Orthorhombic Lu4CTe3 from first principles

This crystal was derived from Sc4CS3 (Cmmm) by replacing Sc by Lu, then replacing S by Te.

We optimised the atoms and lattice with plane-wave r2SCAN in VASP, keeping the symmetry. For comparison we relaxed it with PBEsol (VASP) and the machine-learned potential SevenNet-0.

Computing times, on virtual CPUs of a shared Intel Xeon server
Method | k-points | One run
r2SCAN (VASP) | 7×7×11 | not given
r2SCAN (GPAW) | 7×7×11 | 16 min on 8 CPUs
PBEsol (VASP) | 7×7×11 | not given
v2-sregTM (VASP) | 7×7×11 | not given
SevenNet-0 | n/a | under 1 s on 1 CPU
One run is the wall time to compute the 8-atom cell from scratch, at fixed geometry with those k-points, plus any analysis of its bands, orbitals and charges, which differs between methods.

The formation energy's elemental references include diamond-cubic C. The density of states is a broadened average over interpolated bands, and can be 20% or more from the value at the Fermi level itself.

data_Lu4CTe3
_symmetry_space_group_name_H-M 'Cmmm'
_symmetry_Int_Tables_number 65
_cell_length_a 8.344
_cell_length_b 11.828
_cell_length_c 3.98
_cell_angle_alpha 90
_cell_angle_beta 90
_cell_angle_gamma 90
loop_
_atom_site_label
_atom_site_fract_x
_atom_site_fract_y
_atom_site_fract_z
C1 0 0.5 0.5
Te1 0 0 0.5
Te2 0.25 0.25 0
Lu1 0.3031 0 0
Lu2 0 0.2977 0.5

At 0 K, SevenNet-0 finds no imaginary vibration in a supercell of 16 atoms.

Property | r2SCAN | PBEsol | SevenNet-0
Formation energy (eV/atom) | −1.179 | −1.005 | −1.096
Volume per atom (Å³) | 24.55 | 23.57 | 24.35
Bulk modulus (GPa) | n/a | n/a | 72
Density of states at E_F (states/eV per atom) | 0.30 | 0.34 | n/a

It has no band gap in r2SCAN, and the states at the Fermi level are mainly Lu d.